Relaxed structures: Bi

Films of Bi with (11-20) faces were cut to different thicknesses. Each has the bulk's composition, and bare surfaces. The in-plane lattice was held at the bulk's, and all atoms relaxed.

The (11-20) surface of Bi (R-3m), 13.6 Å film, relaxed in PBEsol (GPAW):
12
Lattice="6.5046 0.0031 0 -0.2131 4.6685 0 0 0 24.316" pbc="T T F"
Bi 1.749 0.162 6.609
Bi 4.542 4.509 6.609
Bi 4.877 2.145 8.578
Bi 1.414 2.527 8.578
Bi 4.768 0.03 11.148
Bi 1.523 4.642 11.148
Bi 4.882 2.309 13.168
Bi 1.41 2.362 13.168
Bi 4.773 0.194 15.738
Bi 1.518 4.478 15.738
Bi 1.397 2.173 17.707
Bi 4.895 2.498 17.707

The (11-20) surface of Bi (R-3m), 18.1 Å film, relaxed in PBEsol (GPAW):
16
Lattice="6.5046 0.0031 0 -0.2131 4.6685 0 0 0 28.8424" pbc="T T F"
Bi 4.727 0.072 6.722
Bi 1.564 4.599 6.722
Bi 1.421 2.291 8.742
Bi 4.871 2.381 8.742
Bi 4.739 0.053 11.127
Bi 1.552 4.619 11.127
Bi 1.4 2.342 13.273
Bi 4.892 2.33 13.273
Bi 4.758 0.009 15.569
Bi 1.533 4.663 15.569
Bi 4.911 2.286 17.715
Bi 1.38 2.385 17.715
Bi 1.725 0.045 20.101
Bi 4.567 4.627 20.101
Bi 4.923 2.267 22.12
Bi 1.369 2.405 22.12
